Relaxed structures: HgMoO4

Biaxial strain was applied to HgMoO4 in the (100) plane. Positive strain is tensile. The atoms and the rest of the lattice relaxed, so that the only stress is the imposed one.

HgMoO4 (C2/c), relaxed in vdW-DF3-opt1 (Quantum ESPRESSO):
{"group": "C2/c", "cell": {"a": 11.318, "b": 6.063, "c": 5.136, "beta": 112.09}, "sites": [["Hg", "4c", 0.25, 0.25, 0], ["Mo", "4e", 0, 0.1916, 0.25], ["O", "8f", 0.0971, 0.0902, 0.0314], ["O", "8f", 0.115, 0.3671, 0.4716]]}

HgMoO4 (C2/c), relaxed in r2SCAN+SOC (our DFT code):
{"group": "C2/c", "cell": {"a": 11.246, "b": 6.146, "c": 5.142, "beta": 111.35}, "sites": [["Hg", "4c", 0.25, 0.25, 0], ["Mo", "4e", 0, 0.191, 0.25], ["O", "8f", 0.0985, 0.09, 0.0333], ["O", "8f", 0.113, 0.3627, 0.4696]]}

HgMoO4 (C2/c), -2.4% biaxial strain in the (100) plane, relaxed in r2SCAN (our DFT code) (doubtful: two programs disagree under PBEsol):
{"group": "C2/c", "cell": {"a": 11.434, "b": 5.989, "c": 5.015, "beta": 111.01}, "sites": [["Hg", "4c", 0.25, 0.25, 0], ["Mo", "4e", 0, 0.196, 0.25], ["O", "8f", 0.0971, 0.0914, 0.0306], ["O", "8f", 0.1122, 0.3709, 0.4743]]}

HgMoO4 (C2/c), -2.4% biaxial strain in the (100) plane, relaxed in PBEsol (our DFT code) (doubtful: two programs disagree under PBEsol):
{"group": "C2/c", "cell": {"a": 11.38, "b": 5.967, "c": 5.011, "beta": 111.44}, "sites": [["Hg", "4c", 0.25, 0.25, 0], ["Mo", "4e", 0, 0.1948, 0.25], ["O", "8f", 0.0968, 0.0911, 0.0292], ["O", "8f", 0.1138, 0.3712, 0.4754]]}

HgMoO4 (C2/c), -2.4% biaxial strain in the (100) plane, relaxed in vdW-DF3-opt1 (Quantum ESPRESSO):
{"group": "C2/c", "cell": {"a": 11.478, "b": 5.918, "c": 5.014, "beta": 111.46}, "sites": [["Hg", "4c", 0.25, 0.25, 0], ["Mo", "4e", 0, 0.1966, 0.25], ["O", "8f", 0.0961, 0.0916, 0.028], ["O", "8f", 0.1139, 0.3748, 0.4756]]}

HgMoO4 (C2/c), -2.4% biaxial strain in the (100) plane, relaxed in r2SCAN+SOC (our DFT code):
{"group": "C2/c", "cell": {"a": 11.401, "b": 5.998, "c": 5.019, "beta": 110.75}, "sites": [["Hg", "4c", 0.25, 0.25, 0], ["Mo", "4e", 0, 0.1959, 0.25], ["O", "8f", 0.0972, 0.0916, 0.0293], ["O", "8f", 0.1122, 0.3704, 0.4731]]}

HgMoO4 (C2/c), -1.2% biaxial strain in the (100) plane, relaxed in r2SCAN (our DFT code) (doubtful: two programs disagree under PBEsol):
{"group": "C2/c", "cell": {"a": 11.356, "b": 6.062, "c": 5.077, "beta": 111.3}, "sites": [["Hg", "4c", 0.25, 0.25, 0], ["Mo", "4e", 0, 0.1935, 0.25], ["O", "8f", 0.0977, 0.0906, 0.0327], ["O", "8f", 0.1126, 0.3671, 0.4724]]}

HgMoO4 (C2/c), -1.2% biaxial strain in the (100) plane, relaxed in PBEsol (our DFT code) (doubtful: two programs disagree under PBEsol):
{"group": "C2/c", "cell": {"a": 11.302, "b": 6.041, "c": 5.073, "beta": 111.71}, "sites": [["Hg", "4c", 0.25, 0.25, 0], ["Mo", "4e", 0, 0.1922, 0.25], ["O", "8f", 0.0974, 0.0904, 0.0308], ["O", "8f", 0.1142, 0.3672, 0.4733]]}

HgMoO4 (C2/c), -1.2% biaxial strain in the (100) plane, relaxed in vdW-DF3-opt1 (Quantum ESPRESSO):
{"group": "C2/c", "cell": {"a": 11.397, "b": 5.991, "c": 5.075, "beta": 111.78}, "sites": [["Hg", "4c", 0.25, 0.25, 0], ["Mo", "4e", 0, 0.1941, 0.25], ["O", "8f", 0.0966, 0.0908, 0.0299], ["O", "8f", 0.1144, 0.3711, 0.4735]]}

HgMoO4 (C2/c), -1.2% biaxial strain in the (100) plane, relaxed in r2SCAN+SOC (our DFT code):
{"group": "C2/c", "cell": {"a": 11.323, "b": 6.072, "c": 5.08, "beta": 111.05}, "sites": [["Hg", "4c", 0.25, 0.25, 0], ["Mo", "4e", 0, 0.1935, 0.25], ["O", "8f", 0.0979, 0.0908, 0.0314], ["O", "8f", 0.1126, 0.3666, 0.4713]]}

HgMoO4 (C2/c), +1.2% biaxial strain in the (100) plane, relaxed in r2SCAN (our DFT code) (doubtful: two programs disagree under PBEsol):
{"group": "C2/c", "cell": {"a": 11.203, "b": 6.21, "c": 5.2, "beta": 111.83}, "sites": [["Hg", "4c", 0.25, 0.25, 0], ["Mo", "4e", 0, 0.1886, 0.25], ["O", "8f", 0.099, 0.0892, 0.0362], ["O", "8f", 0.1134, 0.3593, 0.4688]]}

HgMoO4 (C2/c), +1.2% biaxial strain in the (100) plane, relaxed in PBEsol (our DFT code) (doubtful: two programs disagree under PBEsol):
{"group": "C2/c", "cell": {"a": 11.151, "b": 6.187, "c": 5.196, "beta": 112.22}, "sites": [["Hg", "4c", 0.25, 0.25, 0], ["Mo", "4e", 0, 0.1869, 0.25], ["O", "8f", 0.0984, 0.0893, 0.0334], ["O", "8f", 0.1152, 0.3589, 0.4692]]}

HgMoO4 (C2/c), +1.2% biaxial strain in the (100) plane, relaxed in vdW-DF3-opt1 (Quantum ESPRESSO):
{"group": "C2/c", "cell": {"a": 11.238, "b": 6.136, "c": 5.198, "beta": 112.41}, "sites": [["Hg", "4c", 0.25, 0.25, 0], ["Mo", "4e", 0, 0.189, 0.25], ["O", "8f", 0.0978, 0.0896, 0.033], ["O", "8f", 0.1156, 0.3631, 0.4697]]}

HgMoO4 (C2/c), +1.2% biaxial strain in the (100) plane, relaxed in r2SCAN+SOC (our DFT code):
{"group": "C2/c", "cell": {"a": 11.17, "b": 6.22, "c": 5.204, "beta": 111.62}, "sites": [["Hg", "4c", 0.25, 0.25, 0], ["Mo", "4e", 0, 0.1885, 0.25], ["O", "8f", 0.0992, 0.0894, 0.0351], ["O", "8f", 0.1134, 0.3588, 0.4678]]}

HgMoO4 (C2/c), +2.4% biaxial strain in the (100) plane, relaxed in r2SCAN (our DFT code) (doubtful: two programs disagree under PBEsol):
{"group": "C2/c", "cell": {"a": 11.129, "b": 6.283, "c": 5.262, "beta": 112.08}, "sites": [["Hg", "4c", 0.25, 0.25, 0], ["Mo", "4e", 0, 0.1861, 0.25], ["O", "8f", 0.0997, 0.0886, 0.0378], ["O", "8f", 0.1139, 0.3552, 0.4671]]}

HgMoO4 (C2/c), +2.4% biaxial strain in the (100) plane, relaxed in PBEsol (our DFT code) (doubtful: two programs disagree under PBEsol):
{"group": "C2/c", "cell": {"a": 11.079, "b": 6.261, "c": 5.258, "beta": 112.47}, "sites": [["Hg", "4c", 0.25, 0.25, 0], ["Mo", "4e", 0, 0.1842, 0.25], ["O", "8f", 0.0989, 0.0889, 0.0344], ["O", "8f", 0.1158, 0.3545, 0.4672]]}

HgMoO4 (C2/c), +2.4% biaxial strain in the (100) plane, relaxed in vdW-DF3-opt1 (Quantum ESPRESSO):
{"group": "C2/c", "cell": {"a": 11.161, "b": 6.209, "c": 5.26, "beta": 112.72}, "sites": [["Hg", "4c", 0.25, 0.25, 0], ["Mo", "4e", 0, 0.1864, 0.25], ["O", "8f", 0.0983, 0.0891, 0.0343], ["O", "8f", 0.1163, 0.3589, 0.4679]]}

HgMoO4 (C2/c), +2.4% biaxial strain in the (100) plane, relaxed in r2SCAN+SOC (our DFT code):
{"group": "C2/c", "cell": {"a": 11.097, "b": 6.293, "c": 5.266, "beta": 111.89}, "sites": [["Hg", "4c", 0.25, 0.25, 0], ["Mo", "4e", 0, 0.186, 0.25], ["O", "8f", 0.0998, 0.0888, 0.0367], ["O", "8f", 0.1139, 0.3547, 0.4662]]}

HgMoO4 (C2/c), +2.4% biaxial strain in the (100) plane, other dimensions held, relaxed in r2SCAN (our DFT code) (doubtful: two programs disagree under PBEsol):
{"group": "C2/c", "cell": {"a": 11.316, "b": 6.283, "c": 5.262, "beta": 112.05}, "sites": [["Hg", "4c", 0.25, 0.25, 0], ["Mo", "4e", 0, 0.1848, 0.25], ["O", "8f", 0.0988, 0.0912, 0.0357], ["O", "8f", 0.1124, 0.3536, 0.4665]]}

HgMoO4 (C2/c), +2.4% biaxial strain in the (100) plane, other dimensions held, relaxed in PBEsol (our DFT code) (doubtful: two programs disagree under PBEsol):
{"group": "C2/c", "cell": {"a": 11.264, "b": 6.261, "c": 5.258, "beta": 112.44}, "sites": [["Hg", "4c", 0.25, 0.25, 0], ["Mo", "4e", 0, 0.1828, 0.25], ["O", "8f", 0.0982, 0.0914, 0.0328], ["O", "8f", 0.1142, 0.3528, 0.4668]]}

HgMoO4 (C2/c), +2.4% biaxial strain in the (100) plane, other dimensions held, relaxed in vdW-DF3-opt1 (Quantum ESPRESSO):
{"group": "C2/c", "cell": {"a": 11.355, "b": 6.209, "c": 5.26, "beta": 112.56}, "sites": [["Hg", "4c", 0.25, 0.25, 0], ["Mo", "4e", 0, 0.1851, 0.25], ["O", "8f", 0.0975, 0.0916, 0.0323], ["O", "8f", 0.1146, 0.3574, 0.467]]}

HgMoO4 (C2/c), +2.4% biaxial strain in the (100) plane, other dimensions held, relaxed in r2SCAN+SOC (our DFT code):
{"group": "C2/c", "cell": {"a": 11.283, "b": 6.293, "c": 5.265, "beta": 111.83}, "sites": [["Hg", "4c", 0.25, 0.25, 0], ["Mo", "4e", 0, 0.1847, 0.25], ["O", "8f", 0.099, 0.0914, 0.0345], ["O", "8f", 0.1124, 0.3531, 0.4654]]}
